Relaxed structures: Ga7AlP8

In Ga7AlP8, every P atom was replaced by N or Sb. Each began in the structure of Ga7AlP8, and the atoms and the lattice relaxed within its symmetry.

Ga7AlP8 (R3m), relaxed in r2SCAN:
{"group": "R3m", "cell": {"a": 3.858, "c": 75.573}, "sites": [["Al", "3a", 0, 0, 0.5], ["Ga", "3a", 0, 0, 0.1249], ["Ga", "3a", 0, 0, 0.2501], ["Ga", "3a", 0, 0, 0.375], ["Ga", "3a", 0, 0, 0.625], ["Ga", "3a", 0, 0, 0.7499], ["Ga", "3a", 0, 0, 0.8751], ["Ga", "3a", 0, 0, 0], ["P", "3a", 0, 0, 0.0312], ["P", "3a", 0, 0, 0.1562], ["P", "3a", 0, 0, 0.2813], ["P", "3a", 0, 0, 0.4062], ["P", "3a", 0, 0, 0.5313], ["P", "3a", 0, 0, 0.6563], ["P", "3a", 0, 0, 0.7811], ["P", "3a", 0, 0, 0.9064]]}

Ga7AlP8 (R3m), relaxed in PBEsol:
{"group": "R3m", "cell": {"a": 3.849, "c": 75.398}, "sites": [["Al", "3a", 0, 0, 0.5], ["Ga", "3a", 0, 0, 0], ["Ga", "3a", 0, 0, 0.1248], ["Ga", "3a", 0, 0, 0.2501], ["Ga", "3a", 0, 0, 0.375], ["Ga", "3a", 0, 0, 0.6251], ["Ga", "3a", 0, 0, 0.7499], ["Ga", "3a", 0, 0, 0.8751], ["P", "3a", 0, 0, 0.0936], ["P", "3a", 0, 0, 0.2189], ["P", "3a", 0, 0, 0.3437], ["P", "3a", 0, 0, 0.4686], ["P", "3a", 0, 0, 0.5938], ["P", "3a", 0, 0, 0.7187], ["P", "3a", 0, 0, 0.8438], ["P", "3a", 0, 0, 0.9688]]}

Ga7AlN8 (R3m), relaxed in r2SCAN:
{"group": "R3m", "cell": {"a": 3.169, "c": 62.112}, "sites": [["Al", "3a", 0, 0, 0.5], ["Ga", "3a", 0, 0, 0], ["Ga", "3a", 0, 0, 0.1256], ["Ga", "3a", 0, 0, 0.2496], ["Ga", "3a", 0, 0, 0.3752], ["Ga", "3a", 0, 0, 0.6248], ["Ga", "3a", 0, 0, 0.7504], ["Ga", "3a", 0, 0, 0.8743], ["N", "3a", 0, 0, 0.0943], ["N", "3a", 0, 0, 0.2183], ["N", "3a", 0, 0, 0.3439], ["N", "3a", 0, 0, 0.4696], ["N", "3a", 0, 0, 0.5935], ["N", "3a", 0, 0, 0.7191], ["N", "3a", 0, 0, 0.8428], ["N", "3a", 0, 0, 0.9687]]}

Ga7AlN8 (R3m), relaxed in PBEsol:
{"group": "R3m", "cell": {"a": 3.17, "c": 62.122}, "sites": [["Al", "3a", 0, 0, 0.5], ["Ga", "3a", 0, 0, 0.1257], ["Ga", "3a", 0, 0, 0.2496], ["Ga", "3a", 0, 0, 0.3752], ["Ga", "3a", 0, 0, 0.6248], ["Ga", "3a", 0, 0, 0.7504], ["Ga", "3a", 0, 0, 0.8744], ["Ga", "3a", 0, 0, 0], ["N", "3a", 0, 0, 0.0313], ["N", "3a", 0, 0, 0.1572], ["N", "3a", 0, 0, 0.2809], ["N", "3a", 0, 0, 0.4065], ["N", "3a", 0, 0, 0.5304], ["N", "3a", 0, 0, 0.6561], ["N", "3a", 0, 0, 0.7817], ["N", "3a", 0, 0, 0.9057]]}

Ga7AlSb8 (R3m), relaxed in PBEsol:
{"group": "R3m", "cell": {"a": 4.33, "c": 84.604}, "sites": [["Al", "3a", 0, 0, 0.5], ["Ga", "3a", 0, 0, 0], ["Ga", "3a", 0, 0, 0.1248], ["Ga", "3a", 0, 0, 0.2502], ["Ga", "3a", 0, 0, 0.375], ["Ga", "3a", 0, 0, 0.6251], ["Ga", "3a", 0, 0, 0.7499], ["Ga", "3a", 0, 0, 0.8752], ["Sb", "3a", 0, 0, 0.0936], ["Sb", "3a", 0, 0, 0.2189], ["Sb", "3a", 0, 0, 0.3437], ["Sb", "3a", 0, 0, 0.4685], ["Sb", "3a", 0, 0, 0.5938], ["Sb", "3a", 0, 0, 0.7186], ["Sb", "3a", 0, 0, 0.8439], ["Sb", "3a", 0, 0, 0.9688]]}
